Relaxed structures: NaSnF2Br

In NaSnF2Br, a fraction x of the Sn atoms was replaced by Ge. Every composition used one cell of 10 atoms with 2 of these sites, and the atoms and the lattice relaxed.

Na2SnGeF4Br2 (Pm), unstable to distortion according to a learned potential, relaxed in HSE06 (VASP):
{"group": "Pm", "cell": {"a": 6.702, "b": 3.915, "c": 8.059, "beta": 102.25}, "sites": [["Br", "1a", 0.4183, 0, 0.7037], ["Br", "1b", 0.5745, 0.5, 0.3089], ["F", "1a", 0.029, 0, 0.8804], ["F", "1a", 0.9992, 0, 0.3583], ["F", "1b", 0.0031, 0.5, 0.6543], ["F", "1b", 0.9877, 0.5, 0.1213], ["Ge", "1b", 0.1866, 0.5, 0.8646], ["Na", "1a", 0.8147, 0, 0.5794], ["Na", "1b", 0.1812, 0.5, 0.4138], ["Sn", "1a", 0.8057, 0, 0.1152]]}

Na2SnGeF4Br2 (Pm), unstable to distortion according to a learned potential, relaxed in PBEsol (GPAW):
{"group": "Pm", "cell": {"a": 6.568, "b": 3.979, "c": 7.693, "beta": 102.76}, "sites": [["Br", "1a", 0.4211, 0, 0.7018], ["Br", "1b", 0.5713, 0.5, 0.2953], ["F", "1a", 0.0013, 0, 0.3536], ["F", "1a", 0.0447, 0, 0.8966], ["F", "1b", 0.9865, 0.5, 0.0995], ["F", "1b", 0.9919, 0.5, 0.6648], ["Ge", "1b", 0.1906, 0.5, 0.8871], ["Na", "1a", 0.8167, 0, 0.5823], ["Na", "1b", 0.1796, 0.5, 0.4198], ["Sn", "1a", 0.7964, 0, 0.0992]]}

Na2SnGeF4Br2 (Pm), unstable to distortion according to a learned potential, relaxed in r2SCAN (VASP):
{"group": "Pm", "cell": {"a": 6.605, "b": 3.91, "c": 7.881, "beta": 102.46}, "sites": [["Br", "1a", 0.4156, 0, 0.6972], ["Br", "1b", 0.5737, 0.5, 0.3106], ["F", "1a", 0.032, 0, 0.8871], ["F", "1a", 0.999, 0, 0.3567], ["F", "1b", 0.0015, 0.5, 0.6583], ["F", "1b", 0.9882, 0.5, 0.1167], ["Ge", "1b", 0.1938, 0.5, 0.8724], ["Na", "1a", 0.8187, 0, 0.5803], ["Na", "1b", 0.1764, 0.5, 0.4133], ["Sn", "1a", 0.801, 0, 0.1074]]}

NaGeF2Br (P21/m), unstable to distortion according to a learned potential, relaxed in PBEsol (GPAW) (doubtful: two programs disagree under PBEsol):
{"group": "P2_1/m", "cell": {"a": 6.513, "b": 3.931, "c": 7.494, "beta": 103.23}, "sites": [["Br", "2e", 0.4263, 0.25, 0.7155], ["F", "2e", 0.006, 0.25, 0.3415], ["F", "2e", 0.034, 0.25, 0.9029], ["Ge", "2e", 0.1886, 0.75, 0.8936], ["Na", "2e", 0.1893, 0.75, 0.4209]]}

NaGeF2Br (P21/m), unstable to distortion according to a learned potential, relaxed in r2SCAN (VASP) (doubtful: two programs disagree under PBEsol):
{"group": "P2_1/m", "cell": {"a": 6.591, "b": 3.832, "c": 7.729, "beta": 103.62}, "sites": [["Br", "2e", 0.4264, 0.25, 0.7066], ["F", "2e", 0.002, 0.75, 0.6506], ["F", "2e", 0.0261, 0.25, 0.8852], ["Ge", "2e", 0.1869, 0.75, 0.8788], ["Na", "2e", 0.1899, 0.75, 0.4202]]}
